Computed properties of Mo3Pb (Pm-3n)

This crystal was derived from Mo3Sn (Pm-3n) by replacing Sn by Pb.

VASP relaxed the cell in r2SCAN, with PBE PAW potentials (Mo_sv, Pb_d), a 450 eV cutoff, Gaussian smearing of 0.1 eV. A copy was also relaxed with the machine-learned potential PET-OMAD-S.

Computing times, on virtual CPUs of a shared Intel Xeon server
Method | k-points | One run
r2SCAN (VASP) | 8×8×8 | 3.2 min on 1 CPU
r2SCAN+rVV10 (VASP) | 8×8×8 | 5.3 min on 1 CPU
HSE06 (VASP) | 6×6×6 | 11 min on 16 CPUs
HSE12s (VASP) | 6×6×6 | 14 min on 16 CPUs
PET-OMAD-S | n/a | under 1 s on 1 CPU
One run is the wall time to compute the 8-atom cell from scratch, at fixed geometry with those k-points, plus any analysis of its bands, orbitals and charges, which differs between methods. HSE06 (VASP) takes its exact exchange from every second k-point along each axis. HSE12s (VASP) takes its exact exchange from every second k-point along each axis.

The thermal expansion is from quasi-harmonic theory to first order, for the perfect crystal. Against 74 measured crystals, r2SCAN's mean coefficient was typically 10% off, and one time in ten 30% or more. PBEsol's was no worse, at 9% and 21%. The phonons were computed in supercells, with k-meshes of their own and a smearing of 0.3 eV. The learned potential's expansion is only a rough guide: typically 10% off PBEsol's, and at times a third or more. A metal's electrons add a small part, which the learned potential leaves out. The heat capacity is that of harmonic phonons and any free electrons at the static lattice, with the work of expansion. Against 65 measured crystals, the heat capacity in r2SCAN or PBEsol was typically 1.5% off, and one time in ten 5% or more.

Method | Formation energy (eV/atom) | Volume per atom (Å³) | Mean linear thermal expansion coefficient at 300 K (10⁻⁶/K) | Heat capacity at constant pressure at 300 K (J/(K·mol of atoms))
r2SCAN | 0.421 | 17.14 | 7.48 | 24.4
PET-OMAD-S | 0.415 | 16.79 | 7.54 | 23.9

It has no band gap in r2SCAN, and the states at the Fermi level are mainly Mo d. It has none in HSE06 or HSE12s either.

At 0 K, r2SCAN finds no imaginary vibration at the zone centre. In r2SCAN it is unstable against its elements.

{"space_group": "Pm-3n (No. 223)", "abc_angstrom": [5.157, 5.157, 5.157], "angles": [90, 90, 90], "sites": [["Mo", "6c", 0, 0.5, 0.25], ["Pb", "2a", 0, 0, 0]]}